Crystal record: SnVSeTe3 (P3m1)

This crystal was derived from MoVSeTe3 (P3m1; itself made from Mo2SeTe3 by substitution) by replacing Mo by Sn.

VASP relaxed the cell in rev-vdW-DF2, with PBE PAW potentials (V_sv, Se, Sn_d, Te), a 500 eV cutoff, Gaussian smearing of 0.1 eV. That geometry also served for LDA (GPAW).

Computing times, on virtual CPUs of a shared server
Method | k-points | One run
rev-vdW-DF2 (VASP) | 12×12×3 | not given
LDA (GPAW) | 12×12×3 | 4.2 min on 2 CPUs
One run is the wall time to compute the 6-atom cell from scratch, at fixed geometry with those k-points, plus any analysis of its bands, orbitals and charges, which differs between methods.

A machine-learned potential finds that this structure, once disturbed, distorts and gains at least 72 meV per atom. The density of states is a broadened average over interpolated bands, and can be 20% or more from the value at the Fermi level itself. The spins were started parallel, and another order may lie lower.

Property | Method and value
Formation energy (eV/atom) | rev-vdW-DF2 gives −0.149
Spin moment per atom (μB) | rev-vdW-DF2 gives 0.16, LDA gives 0.14
Volume per atom (Å³) | rev-vdW-DF2 gives 27.22
Density of states at E_F (states/eV per atom) | rev-vdW-DF2 gives 0.50, LDA gives 0.63

It has no band gap in rev-vdW-DF2, and the states at the Fermi level are mainly Te p and V d.

data_SnVSeTe3
_symmetry_space_group_name_H-M 'P3m1'
_symmetry_Int_Tables_number 156
_cell_length_a 3.643
_cell_length_b 3.643
_cell_length_c 14.213
_cell_angle_alpha 90
_cell_angle_beta 90
_cell_angle_gamma 120
loop_
_atom_site_label
_atom_site_fract_x
_atom_site_fract_y
_atom_site_fract_z
V1 0.3333 0.6667 0.2425
Se1 0.3333 0.6667 0.8971
Sn1 0 0 0.7768
Te1 0 0 0.121
Te2 0 0 0.3642
Te3 0.3333 0.6667 0.5986